Computed properties of TaW2MoN4 (P-3m1)

The starting structure is that of MoN (P6_3/mmc), with 1/2 of the Mo replaced by W and 1/4 of the Mo replaced by Ta in one ordered arrangement.

How was it computed?
VASP relaxed the cell in r2SCAN, with PBE PAW potentials (N, Mo_sv, Ta_pv, W_sv), a 520 eV cutoff, Gaussian smearing of 0.1 eV. A copy was also relaxed with PBEsol (VASP) and the machine-learned potential MACE-MPA-0.

Computing times, on virtual CPUs of a shared server
Method | k-points | One run
r2SCAN (VASP) | 14×14×3 | not given
r2SCAN (GPAW) | 14×14×3 | 4 min on 6 CPUs
PBEsol (VASP) | 14×14×3 | not given
rSCAN (VASP) | 14×14×3 | not given
MACE-MPA-0 | n/a | under 1 s on 1 CPU
One run is the wall time to compute the 8-atom cell from scratch, at fixed geometry with those k-points, plus any analysis of its bands, orbitals and charges, which differs between methods.

The density of states is a broadened average over interpolated bands, and can be 20% or more from the value at the Fermi level itself.

Where are the atoms?
The crystal is trigonal (P-3m1). Its primitive cell in extended XYZ format, in Å:
8
Lattice="-2.8592 0 0 1.4296 -2.4762 0 0 0 11.5847" pbc="T T T"
N 0 -1.651 10.135
N -1.43 -0.825 1.45
N 0 -1.651 4.315
N -1.43 -0.825 7.27
Mo 0 0 0
Ta 0 0 5.792
W 0 0 8.725
W 0 0 2.86

What does the calculation predict?
Property | r2SCAN | PBEsol | MACE-MPA-0
Formation energy (eV/atom) | −0.525 | −0.651 | −0.434
Volume per atom (Å³) | 10.25 | 10.08 | 10.24
Bulk modulus (GPa) | n/a | n/a | 423
Density of states at E_F (states/eV per atom) | 0.41 | 0.42 | n/a

It has no band gap in r2SCAN, and the states at the Fermi level are mainly W d and Mo d.

What is known of its stability?
At 0 K, MACE-MPA-0 finds it unstable, with imaginary vibration in a supercell of 32 atoms (down to 27i cm⁻¹).